Relaxed structures: GaSe

In GaSe, one Ga atom in 16 was replaced by Si, In or Sn. All runs used one cell of 32 atoms, in which the atoms and the lattice relaxed.

GaSe (P63/mmc), relaxed in PBE+D3(BJ) (VASP):
{"group": "P6_3/mmc", "cell": {"a": 3.771, "c": 16.037}, "sites": [["Ga", "4f", "1/3", "2/3", 0.6739], ["Se", "4f", "1/3", "2/3", 0.1003]]}

Si substituting for Ga in GaSe (P63/mmc), 1 in 16, relaxed in PBE+D3(BJ) (VASP):
{"group": "P3m1", "cell": {"a": 7.556, "c": 15.866}, "sites": [["Ga", "1a", 0, 0, 0.3234], ["Ga", "1c", "2/3", "1/3", 0.6732], ["Ga", "1c", "2/3", "1/3", 0.8279], ["Ga", "3d", 0.1665, 0.333, 0.8273], ["Ga", "3d", 0.1667, 0.3333, 0.673], ["Ga", "3d", 0.5033, 0.0067, 0.328], ["Ga", "3d", 0.5061, 0.0121, 0.1739], ["Se", "1a", 0, 0, 0.5989], ["Se", "1a", 0, 0, 0.9019], ["Se", "1c", "2/3", "1/3", 0.0925], ["Se", "1c", "2/3", "1/3", 0.4063], ["Se", "3d", 0, 0.5, 0.5987], ["Se", "3d", 0.0011, 0.5005, 0.9021], ["Se", "3d", 0.1617, 0.3235, 0.1013], ["Se", "3d", 0.1655, 0.331, 0.3983], ["Si", "1a", 0, 0, 0.1682]]}

In substituting for Ga in GaSe (P63/mmc), 1 in 16, relaxed in PBE+D3(BJ) (VASP):
{"group": "P3m1", "cell": {"a": 7.572, "c": 16.098}, "sites": [["Ga", "1a", 0, 0, 0.3374], ["Ga", "1c", "2/3", "1/3", 0.6739], ["Ga", "1c", "2/3", "1/3", 0.8254], ["Ga", "3d", 0.0029, 0.5015, 0.3254], ["Ga", "3d", 0.0053, 0.5027, 0.1727], ["Ga", "3d", 0.1667, 0.3333, 0.8257], ["Ga", "3d", 0.1668, 0.3335, 0.6739], ["In", "1a", 0, 0, 0.1775], ["Se", "1a", 0, 0, 0.601], ["Se", "1a", 0, 0, 0.8987], ["Se", "1c", "2/3", "1/3", 0.1033], ["Se", "1c", "2/3", "1/3", 0.3964], ["Se", "3d", 0.1699, 0.3399, 0.4029], ["Se", "3d", 0.1729, 0.3457, 0.0955], ["Se", "3d", 0.5001, 0.0002, 0.601], ["Se", "3d", 0.5002, 0.0004, 0.8984]]}

Sn substituting for Ga in GaSe (P63/mmc), 1 in 16, relaxed in PBE+D3(BJ) (VASP):
{"group": "P3m1", "cell": {"a": 7.601, "c": 15.931}, "sites": [["Ga", "1a", 0, 0, 0.3462], ["Ga", "1c", "2/3", "1/3", 0.6731], ["Ga", "1c", "2/3", "1/3", 0.8267], ["Ga", "3d", 0.1662, 0.3324, 0.8265], ["Ga", "3d", 0.1664, 0.3327, 0.6725], ["Ga", "3d", 0.502, 0.004, 0.1714], ["Ga", "3d", 0.5021, 0.0043, 0.3262], ["Se", "1a", 0, 0, 0.5986], ["Se", "1a", 0, 0, 0.9008], ["Se", "1c", "2/3", "1/3", 0.0956], ["Se", "1c", "2/3", "1/3", 0.4021], ["Se", "3d", 0.1719, 0.3437, 0.4034], ["Se", "3d", 0.172, 0.344, 0.0938], ["Se", "3d", 0.5, 0.0001, 0.9], ["Se", "3d", 0.5004, 0.0009, 0.5995], ["Sn", "1a", 0, 0, 0.1771]]}
